Relaxed structures: LiMn3Fe2O8

In LiMn3Fe2O8 at 3 GPa, every Li atom was replaced by Na or Ag. Each began in the structure of LiMn3Fe2O8, and the atoms and the lattice relaxed at 3 GPa within its symmetry.

NaMn3Fe2O8 (R3m), at 3 GPa, spin-polarized, relaxed in PBEsol (VASP):
{"group": "R3m", "cell": {"a": 5.794, "c": 14.145}, "sites": [["Fe", "3a", 0, 0, 0.1244], ["Fe", "3a", 0, 0, 0.4996], ["Mn", "9b", 0.1682, 0.3364, 0.3333], ["Na", "3a", 0, 0, 0.8765], ["O", "3a", 0, 0, 0.2604], ["O", "3a", 0, 0, 0.7318], ["O", "9b", 0.0529, 0.5265, 0.2568], ["O", "9b", 0.1809, 0.3618, 0.0791]]}

AgMn3Fe2O8 (R3m), at 3 GPa, spin-polarized, relaxed in PBEsol (VASP):
{"group": "R3m", "cell": {"a": 5.748, "c": 15.046}, "sites": [["Ag", "3a", 0, 0, 0.8636], ["Fe", "3a", 0, 0, 0.1282], ["Fe", "3a", 0, 0, 0.5019], ["Mn", "9b", 0.0008, 0.5004, 0.9999], ["O", "3a", 0, 0, 0.262], ["O", "3a", 0, 0, 0.7276], ["O", "9b", 0.0405, 0.5202, 0.2645], ["O", "9b", 0.1771, 0.3541, 0.0745]]}
